Relaxed structures: CuGaAsBr

Shear strain was applied to CuGaAsBr between [100] and [010]. The strain is the decrease of the right angle between them, in hundredths of a radian. Indices refer to the conventional cell of the ordered crystal (I212121). Only the atoms relaxed in the strained cells.

CuGaAsBr (I212121), +1.12% shear strain between [100] and [010], relaxed in PBE (Quantum ESPRESSO):
{"group": "C2", "cell": {"a": 8.277, "b": 11.397, "c": 5.824, "beta": 134.07}, "sites": [["As", "4c", 0.2485, 0.4995, 0.0316], ["Br", "4c", 0.2401, 0.2496, 0.4906], ["Cu", "2a", 0, 0.6167, 0], ["Cu", "2b", 0, 0.8858, 0.5], ["Ga", "2a", 0, 0.0852, 0], ["Ga", "2b", 0, 0.414, 0.5]]}

CuGaAsBr (I212121), +2.25% shear strain between [100] and [010], relaxed in PBE (Quantum ESPRESSO):
{"group": "C2", "cell": {"a": 8.229, "b": 11.397, "c": 5.824, "beta": 133.74}, "sites": [["As", "4c", 0.2471, 0.499, 0.0303], ["Br", "4c", 0.2403, 0.2493, 0.4912], ["Cu", "2a", 0, 0.6181, 0], ["Cu", "2b", 0, 0.8869, 0.5], ["Ga", "2a", 0, 0.0848, 0], ["Ga", "2b", 0, 0.4137, 0.5]]}

CuGaAsBr (I212121), +3.38% shear strain between [100] and [010], relaxed in PBE (Quantum ESPRESSO):
{"group": "C2", "cell": {"a": 8.182, "b": 11.397, "c": 5.824, "beta": 133.41}, "sites": [["As", "4c", 0.2457, 0.4985, 0.0292], ["Br", "4c", 0.2406, 0.2489, 0.492], ["Cu", "2a", 0, 0.6195, 0], ["Cu", "2b", 0, 0.8879, 0.5], ["Ga", "2a", 0, 0.0844, 0], ["Ga", "2b", 0, 0.4135, 0.5]]}
